Relaxed structures: Li2CaGeSO3

In Li2CaGeSO3, one Ge atom in 4 was replaced by Ga or Sb. All runs used one cell of 32 atoms, in which the atoms and the lattice relaxed.

Li2CaGeSO3 (Cm), relaxed in PBEsol (VASP):
{"group": "Cm", "cell": {"a": 6.908, "b": 7.114, "c": 5.212, "beta": 127.56}, "sites": [["Ca", "2a", 0.4523, 0, 0.9358], ["Ge", "2a", 0.0445, 0, 0.0525], ["Li", "4b", 0.4468, 0.2901, 0.4772], ["O", "2a", 0.0898, 0, 0.4243], ["O", "4b", 0.1749, 0.2051, 0.0211], ["S", "2a", 0.17, 0.5, 0.5909]]}

Ga substituting for Ge in Li2CaGeSO3 (Cm), 1 in 4, relaxed in PBEsol (VASP):
32
Lattice="5.0212 5.0212 0 5.8901 -5.8901 -0.2375 -0.2733 5.2945 -6.7379" pbc="T T T"
Ca 7.937 2.106 -6.89
Ca 2.485 2.536 -6.76
O 6.411 3.631 -6.082
S 4.367 0.654 -6.043
O 1.022 3.999 -5.971
S 3.968 6.074 -5.965
Li 5.47 2.489 -4.892
Li 7.553 4.572 -4.892
Li 2.14 4.953 -4.819
Li 5.089 7.903 -4.819
O 7.12 0.863 -4.689
O 9.18 2.923 -4.689
O 3.712 3.392 -4.527
O 6.651 6.33 -4.527
Ge 8.213 1.829 -3.68
Ca 5.34 -0.318 -3.463
Ge 2.759 2.263 -3.545
Ca 4.9 5.143 -3.209
S 7.251 -2.229 -2.759
O 9.261 0.782 -2.737
O 3.829 1.192 -2.643
S 6.824 3.219 -2.648
Li 5.446 -3.389 -1.54
Li 8.41 -0.425 -1.54
Li 2.846 0.067 -1.463
Li 4.954 2.175 -1.463
O 4.536 -1.571 -1.281
O 6.593 0.485 -1.281
O 1.122 1.019 -1.199
O 4.002 3.899 -1.199
Ge 5.624 -0.603 -0.271
Ga 5.195 4.847 -0.123

Sb substituting for Ge in Li2CaGeSO3 (Cm), 1 in 4, spin-polarized, relaxed in PBEsol (VASP):
32
Lattice="4.9957 4.9957 0 6.0489 -6.0489 -0.2622 -0.3477 5.3434 -6.8289" pbc="T T T"
Ca 7.984 2.007 -6.956
Sb -0.164 5.16 -6.547
O 6.393 3.598 -6.267
O 1.215 3.78 -6.172
S 4.186 0.809 -6.056
S 3.949 6.043 -6.124
Li 5.359 2.616 -4.983
Li 7.376 4.633 -4.983
O 7.293 0.62 -4.868
O 9.371 2.699 -4.868
Li 2.305 4.776 -4.89
Li 5.215 7.686 -4.89
O 3.741 3.46 -4.374
O 6.532 6.25 -4.374
Ge 8.334 1.657 -3.866
Ca 5.379 -0.384 -3.456
Ge 2.739 2.257 -3.537
Ca 4.859 5.132 -3.094
S 6.879 3.113 -2.937
S 7.375 -2.38 -2.792
O 9.308 0.683 -2.747
O 3.821 1.174 -2.646
Li 5.56 -3.375 -1.647
Li 8.371 -0.564 -1.647
Li 2.874 0.022 -1.494
Li 4.974 2.122 -1.494
O 4.611 -1.618 -1.414
O 6.614 0.384 -1.414
O 1.11 0.94 -1.038
O 4.055 3.885 -1.038
Ca 7.867 2.125 -0.505
Ge 5.664 -0.668 -0.341
